Relaxed structures: Sn2S3Se

In Sn2S3Se, a fraction x of the Sn atoms was replaced by Ge. Every composition used one cell of 12 atoms with 4 of these sites, and the atoms and the lattice relaxed.

Sn2S3Se (R-3m), relaxed in LDA (our DFT code):
{"group": "R-3m", "cell": {"a": 7.386, "c": 17.674}, "sites": [["S", "18h", 0.0078, 0.5039, 0.7509], ["Se", "6c", 0, 0, 0.2583], ["Sn", "3a", 0, 0, 0], ["Sn", "9d", 0, 0.5, 0.5]]}

Sn2S3Se (R-3m), relaxed in PBE (SIESTA):
{"group": "R-3m", "cell": {"a": 7.647, "c": 18.231}, "sites": [["S", "18h", 0.0124, 0.5062, 0.7513], ["Se", "6c", 0, 0, 0.2569], ["Sn", "3a", 0, 0, 0], ["Sn", "9d", 0, 0.5, 0.5]]}

Sn3GeS6Se2 (C2/m), relaxed in PBE (SIESTA):
{"group": "C2/m", "cell": {"a": 12.756, "b": 7.658, "c": 7.319, "beta": 124.29}, "sites": [["Ge", "2c", 0, 0, 0.5], ["S", "4i", 0.2485, 0, 0.2522], ["S", "8j", 0.0009, 0.2327, 0.2641], ["Se", "4i", 0.2487, 0, 0.7667], ["Sn", "2a", 0, 0, 0], ["Sn", "4f", 0.25, 0.25, 0.5]]}

SnGeS3Se (C2/m), relaxed in PBEsol (VASP):
{"group": "C2/m", "cell": {"a": 12.422, "b": 7.063, "c": 7.338, "beta": 124.79}, "sites": [["Ge", "4e", 0.25, 0.25, 0], ["S", "4i", 0.2481, 0.5, 0.77], ["S", "8j", 0.0118, 0.2541, 0.7621], ["Se", "4i", 0.2378, 0.5, 0.2415], ["Sn", "2a", 0, 0, 0], ["Sn", "2c", 0, 0, 0.5]]}

SnGeS3Se (C2/m), relaxed in PBE (SIESTA):
{"group": "C2/m", "cell": {"a": 12.687, "b": 7.211, "c": 7.504, "beta": 124.7}, "sites": [["Ge", "4e", 0.25, 0.25, 0], ["S", "4i", 0.2491, 0.5, 0.7721], ["S", "8j", 0.0121, 0.253, 0.7626], ["Se", "4i", 0.2383, 0.5, 0.2405], ["Sn", "2a", 0, 0, 0], ["Sn", "2c", 0, 0, 0.5]]}

SnGe3S6Se2 (R-3m), relaxed in PBE (SIESTA):
{"group": "R-3m", "cell": {"a": 7.199, "c": 17.939}, "sites": [["Ge", "9d", 0, 0.5, 0.5], ["S", "18h", 0.0052, 0.5026, 0.757], ["Se", "6c", 0, 0, 0.254], ["Sn", "3a", 0, 0, 0]]}

Ge2S3Se (R-3m), relaxed in PBEsol (VASP):
{"group": "R-3m", "cell": {"a": 7.046, "c": 16.778}, "sites": [["Ge", "3a", 0, 0, 0], ["Ge", "9d", 0, 0.5, 0.5], ["S", "18h", 0.012, 0.506, 0.7515], ["Se", "6c", 0, 0, 0.2576]]}

Ge2S3Se (R-3m), relaxed in r2SCAN (our DFT code):
{"group": "R-3m", "cell": {"a": 7.088, "c": 16.946}, "sites": [["Ge", "3a", 0, 0, 0], ["Ge", "9d", 0, 0.5, 0.5], ["S", "18h", 0.0163, 0.5081, 0.7522], ["Se", "6c", 0, 0, 0.2552]]}

Ge2S3Se (R-3m), relaxed in PBE (SIESTA):
{"group": "R-3m", "cell": {"a": 7.204, "c": 17.09}, "sites": [["Ge", "3a", 0, 0, 0], ["Ge", "9d", 0, 0.5, 0.5], ["S", "18h", 0.0138, 0.5069, 0.7515], ["Se", "6c", 0, 0, 0.2576]]}
